TiVC2 (Fd-3m)

This crystal was derived from HfVC2 (R-3m; itself made from HfC by substitution) by replacing Hf by Ti, then rearranging the V and Ti atoms into a pattern of space group Fd-3m.

Method
GPAW relaxed the cell in PBE, with GPAW's PBE PAW data sets, plane waves to 550 eV, Gaussian smearing of 0.1 eV. A copy was also relaxed with the machine-learned potential SevenNet-l3i5.

Computing times, on virtual CPUs of a shared server
Method | k-points | One run
PBE (GPAW) | 6×6×6 | 3.6 min on 4 CPUs
r2SCAN (VASP) | 6×6×6 | not given
SevenNet-l3i5 | n/a | 1.4 s on 1 CPU
One run is the wall time to compute the 16-atom cell from scratch, at fixed geometry with those k-points, plus any analysis of its bands, orbitals and charges, which differs between methods.

The density of states is a broadened average over interpolated bands, and can be 20% or more from the value at the Fermi level itself. The formation energy's elemental references include diamond-cubic C. The k-mesh alone can make changes of about 3% in the density of states, so its trend here is hardly resolved.

Properties
Method | Formation energy (eV/atom) | Volume per atom (Å³) | Bulk modulus (GPa) | Density of states within 0.4 eV of E_F (states/eV per atom)
PBE | −0.684 | 9.58 | n/a | 0.41
SevenNet-l3i5 | −0.693 | 9.56 | 263 | n/a

It has no band gap in PBE, and the states at the Fermi level are mainly V d.

Stability
At 0 K, SevenNet-l3i5 finds no imaginary vibration at the zone centre.

Structure
Cubic, Fd-3m (No. 227, origin choice 1), with a = 8.495 Å
C 32e (0.122, 0.122, 0.378)
V 16d (0.125, 0.125, 0.625)
Ti 16c (0.125, 0.125, 0.125)